KNaAg2C4N4 (P2/m)

KNaAg2C4N4 was derived from NaAgC2N2 (C2/c) by replacing 50% of the Na by K in an ordered pattern.

Method
Our DFT code relaxed the cell in PBEsol, with our DFT code's soft PAW datasets, plane waves to 420 eV, Gaussian smearing of 0.02 eV. That geometry also served for the hybrid HSE06 (VASP).

Computing times, on virtual CPUs of a shared AMD EPYC server
Method | k-points | One run
PBEsol (our DFT code) | 7×4×3 | 29 s on 1 CPU
HSE06 (VASP) | 4×2×2 | not given
DD-PBE0 (VASP) | 4×2×2 | not given
HSE06+BSE (VASP) | 8×5×3 | not given
One run is the wall time to compute the 12-atom cell from scratch, at fixed geometry with those k-points, plus any analysis of its bands, orbitals and charges, which differs between methods. One run of DD-PBE0 (VASP) leaves out the run for its permittivity. The time of a method with +BSE in its name includes its semilocal bands and screening, but not the run whose gap it borrows.

The formation energy's elemental references include diamond-cubic C.

Properties
Property | PBEsol | HSE06
Band gap (eV) | 2.88 | 4.19
Formation energy (eV/atom) | 0.088 | n/a
Volume per atom (Å³) | 20.12 | n/a

In PBEsol the gap is indirect; the valence edge is mainly Ag d and Ag s; the conduction edge is mainly Ag p and N p. The hybrid DD-PBE0 in the program VASP disagrees on the band gap, giving 5.97 eV. GAM in the program VASP disagrees on the volume per atom, giving 21.87 Å³. Local-orbital LDA in the program CP2K has no result, as its relaxation didn't settle in 14 steps. r2SCAN in our DFT code has no result, as its relaxation didn't settle in 14 steps. Excitons were added by the Bethe-Salpeter equation (HSE06+BSE, in VASP), on r2SCAN bands moved rigidly to the gap of HSE06. A supercell's folded zone can make an indirect gap and its exciton count as direct. In tests, such excitons' binding energies lay 10 to 90% above those of published calculations. The ions are held still. In a polar crystal their screening weakens the real binding, at times severalfold if it is well under 1 eV. The equation's k-mesh and limited bands can put its refractive index 5% off, or 10% near the absorption edge. HSE06's gap is often 1 to 3 eV too narrow in a wide-gap crystal, and about 1 eV in a thin film, which puts the excitons too low by as much, and an index up to 15% too high. In HSE06+BSE, the lowest direct exciton's binding energy is 1.41 eV, the lowest bright exciton's energy is 2.93 eV and the mean refractive index at 589 nm is 1.93. The binding energy counts from the smallest direct gap, and that exciton is bright.

Stability
At 0 K, PBEsol finds almost no stiffness against one strain, though GAM in the program VASP finds no imaginary vibration at the zone centre. In PBEsol it is unstable against its elements.

Structure
The crystal is monoclinic (P2/m). Its primitive cell in POSCAR format:
KNaAg2C4N4
1.0
3.3368 1.9324 0.2619
3.409 -5.9102 0.1752
-0.3597 1.8659 -9.183
C N K Na Ag
4 4 1 1 2
Direct
0.25 0.1531 0.7822
0.75 0.6846 0.7803
0.75 0.8154 0.2197
0.25 0.3469 0.2178
0.25 0.0944 0.6556
0.75 0.6503 0.6526
0.75 0.8497 0.3474
0.25 0.4056 0.3444
0.75 0.25 0.5
0.25 0.75 0.5
0.75 0.75 0
0.25 0.25 0